Crystal record: Zr4Te3Se (Pm)

This crystal was modelled from ZrTe (Pnma) by replacing 25% of the Te by Se in an ordered pattern.

Our DFT code relaxed the cell in PBEsol, with our DFT code's soft PAW datasets, plane waves to 420 eV, Gaussian smearing of 0.1 eV. A copy was also relaxed with the hybrid HSE06 (our DFT code), the machine-learned potential SevenNet-0 and mBEEF (VASP).

Computing times, on virtual CPUs of a shared AMD EPYC server
Method | k-points | One run
PBEsol (our DFT code) | 5×10×5 | 79 s on 1 CPU
mBEEF (VASP) | 5×10×5 | not given
r2SCAN (our DFT code) | 5×10×5 | 80 s on 1 CPU
HSE06 (our DFT code) | 4×8×4 | 1.8 min on 4 CPUs
SevenNet-0 | n/a | under 1 s on 1 CPU
One run is the wall time to compute the 8-atom cell from scratch, at fixed geometry with those k-points, plus any analysis of its bands, orbitals and charges, which differs between methods.

HSE06 tends to make a metal's bands too wide and its moments too large, so a GGA is often nearer to measurement. mBEEF is a meta-GGA that was fitted to molecules, solids and adsorption together. The density of states is a broadened average over interpolated bands, and can be 20% or more from the value at the Fermi level itself.

The crystal is monoclinic, Pm (No. 6), with a = 6.816 Å, b = 3.679 Å, c = 7.272 Å, β = 90.4°. Its sites are Zr 1a (0.803, 0, 0.010), 1b (0.202, 1/2, 0.002), 1b (0.312, 1/2, 0.479), 1a (0.685, 0, 0.501); Se 1a (0.426, 0, 0.215); Te 1b (0.570, 1/2, 0.788), 1b (0.927, 1/2, 0.292), 1a (0.075, 0, 0.712).

Property | PBEsol | HSE06 | SevenNet-0 | mBEEF
Formation energy (eV/atom) | −1.037 | −1.126 | −0.932 | −1.033
Volume per atom (Å³) | 22.79 | 23.28 | 24.11 | 23.29
Bulk modulus (GPa) | 102 | 99 | 90 | n/a
Density of states within 0.4 eV of E_F (states/eV per atom) | 0.46 | 0.33 | n/a | 0.43
Shear modulus (GPa) | 50 | 54 | 35 | n/a
Debye temperature from elasticity (K) | 301 | 313 | 258 | n/a

It has no band gap in PBEsol, and the states at the Fermi level are mainly Zr d. It has none in HSE06 either.

At 0 K, PBEsol finds no imaginary vibration at the zone centre.